Computed properties of Ge3Se2O4 (P1)

Ge3Se2O4 was modelled from GeO2 (P3121) by replacing 33.3% of the O by Se in an ordered pattern.

Method
Structure relaxed by HSE06 in the program VASP. Relaxed separately: r2SCAN (VASP), the machine-learned potential SevenNet-0 and OFR2 (VASP).

Computing times, on virtual CPUs of a shared Intel Xeon server
Method | k-points | One run
HSE06 (VASP) | 3×3×2 | 4.4 min on 8 CPUs
r2SCAN (VASP) | 6×6×4 | 2.8 min on 4 CPUs
mBJ (VASP) | 6×6×4 | 7.1 min on 1 CPU
OFR2 (VASP) | 6×6×4 | 2.7 min on 4 CPUs
SevenNet-0 | n/a | under 1 s on 1 CPU
One run is the wall time to compute the 9-atom cell from scratch, at fixed geometry with those k-points, plus any analysis of its bands, orbitals and charges, which differs between methods. Semilocal runs correct the energies, forces and stresses of HSE06 (VASP) for a coarse k-mesh, and a single run's time leaves them out.

An atom moved by 0.9 Å as the cell relaxed, so its bonds may not be those that it was built with. The cell's proportions changed by 26% as it relaxed. A machine-learned potential finds that this structure, once disturbed, distorts and gains at least 12 meV per atom. OFR2 is an orbital-free form of r2SCAN, made for metals, which takes the density's Laplacian in place of the kinetic energy density. OFR2 typically makes a semiconductor's gap 1.0 eV too narrow. The HSE06 k-mesh is coarse, which can put its gap about 0.1 eV off.

Structure
The crystal is triclinic (P1). Its primitive cell in POSCAR format:
Ge3Se2O4
1.0
5.1624 0.0104 0.0812
-2.5727 5.3554 -0.0792
0.0933 -0.0481 6.0003
O Se Ge
4 2 3
Direct
0.1085 0.7088 0.4329
0.3787 0.5446 0.7366
0.5958 0.822 0.1398
0.9085 0.617 0.9004
0.7349 0.0881 0.6419
0.2422 0.1984 0.1697
0.4349 0.951 0.3317
0.0387 0.5136 0.662
0.5579 0.5565 0.985

Stability
At 0 K, SevenNet-0 finds no imaginary vibration in a supercell of 72 atoms.

Properties
Property | HSE06 | r2SCAN | SevenNet-0 | OFR2
Band gap (eV) | 2.62 | 1.79 | n/a | 1.49
Formation energy (eV/atom) | −1.156 | −1.192 | −1.081 | −1.084
Volume per atom (Å³) | 18.44 | 17.83 | 19.38 | 17.19
Bulk modulus (GPa) | n/a | n/a | 26 | n/a
Harmonic-mean electron mass (m_e) | n/a | 0.363 | n/a | n/a

In HSE06 the gap is indirect; the conduction edge is mainly Ge s and Se p.